Y3NO3 (R-3m)

This crystal was derived from Al3NO3 (R-3m) by replacing Al by Y.

Structure relaxed by r2SCAN in our DFT code. Also run on that structure: the hybrid HSE06 (VASP). Relaxed separately: PBEsol (our DFT code).

Computing times, on virtual CPUs of a shared AMD EPYC server
Method | k-points | One run
r2SCAN (our DFT code) | 6×6×6 | 54 s on 1 CPU
PBEsol (our DFT code) | 6×6×6 | 31 s on 1 CPU
r2SCAN+rVV10 (our DFT code) | 6×6×6 | 29 s on 1 CPU
HISS (our DFT code) | 3×3×3 | 61 s on 1 CPU
HSE06 (VASP) | 3×3×3 | not given
One run is the wall time to compute the 14-atom cell from scratch, at fixed geometry with those k-points, plus any analysis of its bands, orbitals and charges, which differs between methods.

For the thermal conductivity, force constants were fitted to randomly displaced supercells, with k-meshes of their own, for the phonons' Boltzmann equation with three-phonon, four-phonon and isotope scattering. The crystal is perfect, ordered and at its 0 K volume, and conduction and scattering by electrons are left out. With r2SCAN or PBEsol, half of about 90 measured crystals came within a fifth and nine in ten within a factor of 2, not counting the softest and most anharmonic, for which no value is given. A learned potential lacks long-range dipole forces, and is typically 10 to 25% from DFT.

data_Y3NO3
_symmetry_space_group_name_H-M 'R-3m'
_symmetry_Int_Tables_number 166
_cell_length_a 6.791
_cell_length_b 6.791
_cell_length_c 16.534
_cell_angle_alpha 90
_cell_angle_beta 90
_cell_angle_gamma 120
loop_
_atom_site_label
_atom_site_fract_x
_atom_site_fract_y
_atom_site_fract_z
N1 0 0 0.2427
O1 0.153 0.3061 0.0853
Y1 0 0 0
Y2 0 0 0.3736
Y3 0 0.5 0.5

Method | Band gap (eV) | Formation energy (eV/atom) | Volume per atom (Å³) | Mean lattice thermal conductivity at 300 K (W/(m K))
r2SCAN | 2.56 | −3.208 | 15.72 | 15.9
HSE06 | 3.35 | n/a | n/a | n/a
PBEsol | 2.06 | −2.999 | 15.41 | 14.8

In r2SCAN the gap is direct; the valence edge is mainly N p; the conduction edge is mainly Y d. The machine-learned potential PET-OMAD-S disagrees on the mean lattice thermal conductivity at 300 K, giving 10.4 W/(m K).

At 0 K, r2SCAN finds no imaginary vibration at the zone centre.